Hexagonal FeCo4Pd from first principles

This crystal was built from FeCo4Pt (P6/mmm) by replacing Pt by Pd.

Structure relaxed by PBEsol in the program VASP. Also run on that structure: the hybrid HSE06 (our DFT code).

Computing times, on virtual CPUs of a shared AMD EPYC server
Method | k-points | One run
PBEsol (VASP) | 11×11×8 | not given
mBEEF (VASP) | 11×11×8 | not given
r2SCAN (our DFT code) | 11×11×8 | 1.7 min on 2 CPUs
HSE06 (our DFT code) | 9×9×7 | 43 s on 12 CPUs
HISS (our DFT code) | 9×9×7 | 76 s on 12 CPUs
PBEsol+DMFT (w2dynamics) | 18×18×12 | not given
One run is the wall time to compute the 6-atom cell from scratch, at fixed geometry with those k-points, plus any analysis of its bands, orbitals and charges, which differs between methods. DMFT's k-points and times are for primitive cells, which can have fewer atoms, and one run covers its bands and all the iterations of its loop.

The anisotropy is the energy with the spins across an axis, as a mean over such directions, less that with them along it. Here that axis is the crystal's main axis of symmetry. It is the spin-orbit part alone, with no dipolar or shape energy, for a perfectly ordered crystal at 0 K, from the magnetic force theorem on a finer k-mesh than the one listed (in the first method, 19×19×13). In tests on 17 metals, PBEsol gave the measured sign for 16, but came within a factor of two for only 10. HSE06 tends to make a metal's bands too wide and its moments too large, so a GGA is often nearer to measurement. Bulk FeCo4Pd was computed with parallel spins. At its relaxed geometry under PBEsol, the lower of two antiparallel starts ends about 30 meV per magnetic atom higher, and no other order was tried.

The crystal is hexagonal (P6/mmm). Its primitive cell in JSON:
{"lattice_angstrom": [[0.0, 1.9863, -3.4403], [0.0, 1.9863, 3.4403], [5.022, 0.0, 0.0]], "species": ["Fe", "Co", "Co", "Co", "Co", "Pd"], "fractional": [[0.0, 0.0, 0.0], [0.3333, 0.6667, 0.2358], [0.6667, 0.3333, 0.7642], [0.6667, 0.3333, 0.2358], [0.3333, 0.6667, 0.7642], [0.0, 0.0, 0.5]]}

Method | Formation energy (eV/atom) | Spin moment per atom (μB) | Volume per atom (Å³) | Magnetocrystalline anisotropy (positive for an easy axis), in meV/atom
PBEsol | 0.078 | 1.61 | 11.44 | −0.148
HSE06 | n/a | 1.86 | n/a | n/a

It has no band gap in PBEsol, and the states at the Fermi level are mainly Co d. It has none in HSE06 or HISS either. In our DFT code, PBEsol gives a magnetocrystalline anisotropy (positive for an easy axis) of −0.127 meV/atom. r2SCAN in our DFT code disagrees on the magnetocrystalline anisotropy (positive for an easy axis), giving −0.011 meV/atom. Dynamical mean-field theory (PBEsol+DMFT in w2dynamics; U = 7.3 eV and J = 0.88 eV on Co d; U = 6.6 eV and J = 0.82 eV on Fe d; U = 5.1 eV and J = 0.7 eV on Pd d) describes the paramagnet at 600 K. Such results depend on U and J. The paramagnet is a metal whose carriers scatter off the localised d electrons of Fe, so no mass enhancement is given. It has unscreened d moments of up to 2.4 μB.

At 0 K, PBEsol finds no imaginary vibration at the zone centre. In PBEsol it is unstable against its elements.